Relaxed structures: Na6Sn2S7

Biaxial strain was applied to Na6Sn2S7 in the (100) plane. Positive strain is tensile. The atoms and the rest of the lattice relaxed, so that the only stress is the imposed one.

Na6Sn2S7 (C2/c), relaxed in PBE (Quantum ESPRESSO):
{"group": "C2/c", "cell": {"a": 9.576, "b": 10.84, "c": 15.384, "beta": 104.97}, "sites": [["Na", "4b", 0, 0.5, 0], ["Na", "4e", 0, 0.4311, 0.25], ["Na", "8f", 0.0961, 0.1437, 0.5729], ["Na", "8f", 0.2327, 0.2712, 0.8636], ["S", "4e", 0, 0.0462, 0.75], ["S", "8f", 0.0416, 0.2699, 0.3965], ["S", "8f", 0.1242, 0.3646, 0.6813], ["S", "8f", 0.2043, 0.062, 0.9827], ["Sn", "8f", 0.1591, 0.0885, 0.3625]]}

Na6Sn2S7 (C2/c), -0.75% biaxial strain in the (100) plane, relaxed in PBE (Quantum ESPRESSO):
{"group": "C2/c", "cell": {"a": 9.682, "b": 10.759, "c": 15.271, "beta": 104.93}, "sites": [["Na", "4b", 0, 0.5, 0], ["Na", "4e", 0, 0.4324, 0.25], ["Na", "8f", 0.0925, 0.1422, 0.5738], ["Na", "8f", 0.2368, 0.2699, 0.864], ["S", "4e", 0, 0.0464, 0.75], ["S", "8f", 0.0411, 0.2705, 0.3971], ["S", "8f", 0.1271, 0.3638, 0.6824], ["S", "8f", 0.2057, 0.0619, 0.9836], ["Sn", "8f", 0.1592, 0.0893, 0.3624]]}

Na6Sn2S7 (C2/c), -1.5% biaxial strain in the (100) plane, relaxed in PBE (Quantum ESPRESSO):
{"group": "C2/c", "cell": {"a": 9.797, "b": 10.678, "c": 15.156, "beta": 104.9}, "sites": [["Na", "4b", 0, 0.5, 0], ["Na", "4e", 0, 0.4341, 0.25], ["Na", "8f", 0.0887, 0.1408, 0.5746], ["Na", "8f", 0.241, 0.2684, 0.8645], ["S", "4e", 0, 0.0466, 0.75], ["S", "8f", 0.0403, 0.2711, 0.3976], ["S", "8f", 0.1302, 0.363, 0.6835], ["S", "8f", 0.207, 0.0616, 0.9845], ["Sn", "8f", 0.1592, 0.0903, 0.3623]]}

Na6Sn2S7 (C2/c), -2.25% biaxial strain in the (100) plane, relaxed in PBE (Quantum ESPRESSO):
{"group": "C2/c", "cell": {"a": 9.914, "b": 10.597, "c": 15.04, "beta": 104.87}, "sites": [["Na", "4b", 0, 0.5, 0], ["Na", "4e", 0, 0.4358, 0.25], ["Na", "8f", 0.0852, 0.1395, 0.5753], ["Na", "8f", 0.2452, 0.2668, 0.865], ["S", "4e", 0, 0.0467, 0.75], ["S", "8f", 0.0398, 0.2717, 0.3981], ["S", "8f", 0.1333, 0.3623, 0.6847], ["S", "8f", 0.2083, 0.0612, 0.9855], ["Sn", "8f", 0.1593, 0.0911, 0.3621]]}

Na6Sn2S7 (C2/c), -2.25% biaxial strain in the (100) plane, other dimensions held, relaxed in PBE (Quantum ESPRESSO):
{"group": "C2/c", "cell": {"a": 9.559, "b": 10.597, "c": 15.04, "beta": 104.65}, "sites": [["Na", "4b", 0, 0.5, 0], ["Na", "4e", 0, 0.4318, 0.25], ["Na", "8f", 0.0946, 0.14, 0.576], ["Na", "8f", 0.2324, 0.2687, 0.8635], ["S", "4e", 0, 0.0483, 0.75], ["S", "8f", 0.0393, 0.2726, 0.3982], ["S", "8f", 0.1244, 0.3632, 0.6825], ["S", "8f", 0.2055, 0.0631, 0.9857], ["Sn", "8f", 0.1598, 0.0899, 0.3632]]}
